Relaxed structures: KCdSbBrCl5

In KCdSbBrCl5, every Cl atom was replaced by F or I. Each began in the structure of KCdSbBrCl5, and the atoms and the lattice relaxed within its symmetry.

KCdSbBrCl5 (P1), relaxed in PBEsol (our DFT code):
9
Lattice="-3.4925 5.9544 -0.0837 -3.4113 -5.9074 0.1673 -0.0836 -0.1446 6.8759" pbc="T T T"
Br -1.336 -2.232 1.858
Cl -4.474 -0.119 2.044
Cl -1.331 2.042 1.957
Cd -3.486 -2.044 3.54
Sb -3.51 1.907 3.455
Cl -2.616 -0.057 5.016
Cl -2.191 -3.747 5.058
Cl -5.593 -2.222 5.095
K -6.907 0.03 6.858

KCdSbBrCl5 (P1), relaxed in HSE06 (VASP):
9
Lattice="-3.5315 6.0291 -0.083 -3.4504 -5.9822 0.1576 -0.0739 -0.1375 7.0117" pbc="T T T"
Br -1.341 -2.277 1.921
Cl -1.371 2.075 2.022
Cl -4.496 -0.087 2.107
Sb -3.542 1.931 3.523
Cd -3.52 -2.069 3.609
Cl -2.207 -3.812 5.117
Cl -5.668 -2.245 5.148
Cl -2.626 -0.032 5.067
K -6.975 0.034 7.001

KCdSbBrCl5 (P1), relaxed in HISS (our DFT code):
9
Lattice="-3.5484 5.992 -0.0828 -3.4377 -5.9284 0.1531 -0.0699 -0.1343 6.9683" pbc="T T T"
Br -1.381 -2.305 1.884
Cl -1.438 2.089 2.003
Cl -4.435 -0.065 2.089
Sb -3.544 1.925 3.492
Cd -3.5 -2.057 3.637
Cl -2.54 -0.017 4.993
Cl -2.272 -3.826 5.081
Cl -5.648 -2.133 5.097
K -6.973 0.043 6.999

KCdSbBrCl5 (P1), relaxed in optB88-vdW (CP2K) (doubtful: it relaxed to a cell whose proportions differ from the given one's by over 8%):
9
Lattice="-3.5161 6.0979 -0.0762 -3.5221 -6.1013 0.1494 -0.081 -0.1436 6.4534" pbc="T T T"
Br -1.262 -2.091 1.734
Cl -1.211 2.008 1.755
Cl -4.722 -0.147 1.852
Cd -3.595 -2.112 3.244
Sb -3.547 1.925 3.232
Cl -5.672 2.344 4.793
Cl -2.88 -0.092 4.904
Cl -5.653 -2.535 4.967
K -7.052 -0.036 6.151

KCdSbBrF5 (P1), relaxed in HSE06 (VASP):
9
Lattice="-3.3875 4.9029 -0.8354 -3.2311 -4.8751 0.1361 0.6278 -0.4551 6.5791" pbc="T T T"
Br -4.453 2.505 0.413
F -1.218 1.378 1.976
F -3.492 -0.141 2.116
Sb -2.919 1.533 3.086
Cd -2.82 -2.062 3.152
F -4.678 -2.054 4.335
F -2.178 0.1 4.269
F -1.832 -3.414 4.573
K 0.255 -0.008 6.179

KCdSbI5Br (P1), relaxed in r2SCAN (our DFT code):
9
Lattice="-3.727 6.621 0.1 -3.8773 -6.7078 -0.2056 0.1072 0.1813 7.627" pbc="T T T"
K -0.099 -0.163 0.231
I -5.144 -4.054 1.809
I -4.656 0.087 1.921
Br -1.429 -2.427 2.122
Cd -3.763 -2.16 3.695
Sb -3.719 2.294 3.792
I -2.472 -4.223 5.437
I -2.61 0.015 5.433
I -2.368 4.389 5.547

KCdSbI5Br (P1), relaxed in HSE06 (VASP):
9
Lattice="-3.7409 6.6243 0.1085 -3.8802 -6.7047 -0.2122 0.1028 0.1856 7.8081" pbc="T T T"
K -0.1 -0.164 0.214
I -5.164 -4.057 1.911
I -4.67 0.098 2.027
Br -1.408 -2.409 2.223
Cd -3.773 -2.153 3.777
Sb -3.73 2.305 3.884
I -2.458 -4.212 5.499
I -2.653 0.036 5.526
I -2.376 4.353 5.647

KCdSbI5Br (P1), relaxed in HISS (our DFT code):
9
Lattice="-3.7183 6.5886 0.1053 -3.8603 -6.6704 -0.2182 0.1121 0.1872 7.7608" pbc="T T T"
K -0.1 -0.165 0.213
I -5.124 -4.035 1.881
I -4.648 0.101 2.006
Br -1.402 -2.386 2.212
Cd -3.747 -2.144 3.742
Sb -3.703 2.289 3.862
I -2.45 -4.2 5.465
I -2.621 0.03 5.489
I -2.352 4.343 5.615

KCdSbI5Br (P1), relaxed in optB88-vdW (CP2K):
9
Lattice="-3.7783 6.7105 0.0641 -3.9266 -6.7962 -0.1319 0.0772 0.1313 7.2251" pbc="T T T"
K -0.102 -0.174 0.543
I -5.319 -4.016 1.593
I -4.581 0.029 1.667
Br -1.58 -2.667 1.834
Cd -3.825 -2.234 3.613
Sb -3.792 2.288 3.581
I -2.48 0 5.175
I -2.488 4.604 5.243
I -2.565 -4.358 5.317
